Relaxed structures: BaCaCu8P4

Biaxial strain was applied to BaCaCu8P4 in the (100) plane. Positive strain is tensile. Indices refer to the conventional cell of the ordered crystal (C2/m). The atoms and the rest of the lattice relaxed, so that the only stress is the imposed one.

BaCaCu8P4 (C2/m), -0.75% biaxial strain in the (100) plane, relaxed in r2SCAN (VASP):
{"group": "C2/m", "cell": {"a": 7.888, "b": 7.933, "c": 7.49, "beta": 104.78}, "sites": [["Ba", "2b", 0, 0.5, 0], ["Ca", "2a", 0, 0, 0], ["Cu", "4i", 0.1488, 0, 0.6207], ["Cu", "4i", 0.1582, 0.5, 0.6147], ["Cu", "8j", 0.0991, 0.2469, 0.3942], ["P", "8j", 0.1905, 0.2505, 0.7672]]}

BaCaCu8P4 (C2/m), -0.75% biaxial strain in the (100) plane, relaxed in PBEsol (VASP):
{"group": "C2/m", "cell": {"a": 7.866, "b": 7.885, "c": 7.296, "beta": 105.4}, "sites": [["Ba", "2b", 0, 0.5, 0], ["Ca", "2a", 0, 0, 0], ["Cu", "4i", 0.1496, 0, 0.6228], ["Cu", "4i", 0.1594, 0.5, 0.6157], ["Cu", "8j", 0.0976, 0.2464, 0.3901], ["P", "8j", 0.1939, 0.2509, 0.7763]]}

BaCaCu8P4 (C2/m), +0.75% biaxial strain in the (100) plane, relaxed in r2SCAN (VASP):
{"group": "C2/m", "cell": {"a": 7.84, "b": 8.053, "c": 7.603, "beta": 105.24}, "sites": [["Ba", "2b", 0, 0.5, 0], ["Ca", "2a", 0, 0, 0], ["Cu", "4i", 0.15, 0, 0.6213], ["Cu", "4i", 0.1601, 0.5, 0.6165], ["Cu", "8j", 0.0988, 0.2474, 0.3964], ["P", "8j", 0.1919, 0.2507, 0.764]]}

BaCaCu8P4 (C2/m), +0.75% biaxial strain in the (100) plane, relaxed in PBEsol (VASP):
{"group": "C2/m", "cell": {"a": 7.815, "b": 8.004, "c": 7.407, "beta": 105.61}, "sites": [["Ba", "2b", 0, 0.5, 0], ["Ca", "2a", 0, 0, 0], ["Cu", "4i", 0.1502, 0, 0.623], ["Cu", "4i", 0.1607, 0.5, 0.617], ["Cu", "8j", 0.0979, 0.2472, 0.3929], ["P", "8j", 0.194, 0.251, 0.772]]}

BaCaCu8P4 (C2/m), +1.5% biaxial strain in the (100) plane, relaxed in r2SCAN (VASP):
{"group": "C2/m", "cell": {"a": 7.819, "b": 8.113, "c": 7.659, "beta": 105.63}, "sites": [["Ba", "2b", 0, 0.5, 0], ["Ca", "2a", 0, 0, 0], ["Cu", "4i", 0.1505, 0, 0.6222], ["Cu", "4i", 0.1618, 0.5, 0.617], ["Cu", "8j", 0.0984, 0.2477, 0.3978], ["P", "8j", 0.1935, 0.2511, 0.7624]]}

BaCaCu8P4 (C2/m), +1.5% biaxial strain in the (100) plane, relaxed in PBEsol (VASP):
{"group": "C2/m", "cell": {"a": 7.793, "b": 8.064, "c": 7.462, "beta": 105.79}, "sites": [["Ba", "2b", 0, 0.5, 0], ["Ca", "2a", 0, 0, 0], ["Cu", "4i", 0.1505, 0, 0.6232], ["Cu", "4i", 0.1615, 0.5, 0.6174], ["Cu", "8j", 0.0979, 0.2475, 0.3941], ["P", "8j", 0.1945, 0.2512, 0.7701]]}

BaCaCu8P4 (C2/m), +1.5% biaxial strain in the (100) plane, other dimensions held, relaxed in r2SCAN (VASP):
{"group": "C2/m", "cell": {"a": 7.872, "b": 8.113, "c": 7.659, "beta": 105.22}, "sites": [["Ba", "2b", 0, 0.5, 0], ["Ca", "2a", 0, 0, 0], ["Cu", "4i", 0.1495, 0, 0.6219], ["Cu", "4i", 0.1609, 0.5, 0.6166], ["Cu", "8j", 0.0991, 0.2472, 0.3979], ["P", "8j", 0.1914, 0.2508, 0.7612]]}

BaCaCu8P4 (C2/m), +1.5% biaxial strain in the (100) plane, other dimensions held, relaxed in PBEsol (VASP):
{"group": "C2/m", "cell": {"a": 7.848, "b": 8.064, "c": 7.462, "beta": 105.7}, "sites": [["Ba", "2b", 0, 0.5, 0], ["Ca", "2a", 0, 0, 0], ["Cu", "4i", 0.1501, 0, 0.6229], ["Cu", "4i", 0.1612, 0.5, 0.6169], ["Cu", "8j", 0.0981, 0.2472, 0.3942], ["P", "8j", 0.1937, 0.2511, 0.769]]}
